Relaxed structures: HfMo2

One point defect at a time was put into HfMo2: Hf vacancy; Mo-on-Hf antisite. The perfect cell has 24 atoms. Its lattice was held, and the atoms relaxed.

HfMo2 (Fd-3m), relaxed in LAK (VASP):
{"group": "Fd-3m", "origin": 2, "cell": {"a": 7.648}, "sites": [["Hf", "8a", 0.125, 0.125, 0.125], ["Mo", "16d", 0, 0, 0.5]]}

A neutral Hf vacancy in HfMo2 (Fd-3m), 24-atom cell, relaxed in r2SCAN (VASP):
{"group": "P-43m", "cell": {"a": 7.549}, "sites": [["Hf", "3c", 0, 0.5, 0.5], ["Hf", "4e", 0.2502, 0.2502, 0.2502], ["Mo", "4e", 0.3747, 0.3747, 0.6253], ["Mo", "12i", 0.1249, 0.1249, 0.6259]]}

A neutral Mo-on-Hf antisite in HfMo2 (Fd-3m), 24-atom cell, relaxed in r2SCAN (VASP):
{"group": "P-43m", "cell": {"a": 7.549}, "sites": [["Hf", "3c", 0, 0.5, 0.5], ["Hf", "4e", 0.2494, 0.2494, 0.2494], ["Mo", "1a", 0, 0, 0], ["Mo", "4e", 0.374, 0.374, 0.626], ["Mo", "12i", 0.1239, 0.1239, 0.6265]]}

A neutral Mo-on-Hf antisite in HfMo2 (Fd-3m), 24-atom cell, relaxed in LAK (VASP):
{"group": "P-43m", "cell": {"a": 7.648}, "sites": [["Hf", "3c", 0, 0.5, 0.5], ["Hf", "4e", 0.2501, 0.2501, 0.2501], ["Mo", "1a", 0, 0, 0], ["Mo", "4e", 0.3737, 0.3737, 0.6263], ["Mo", "12i", 0.1234, 0.1234, 0.627]]}
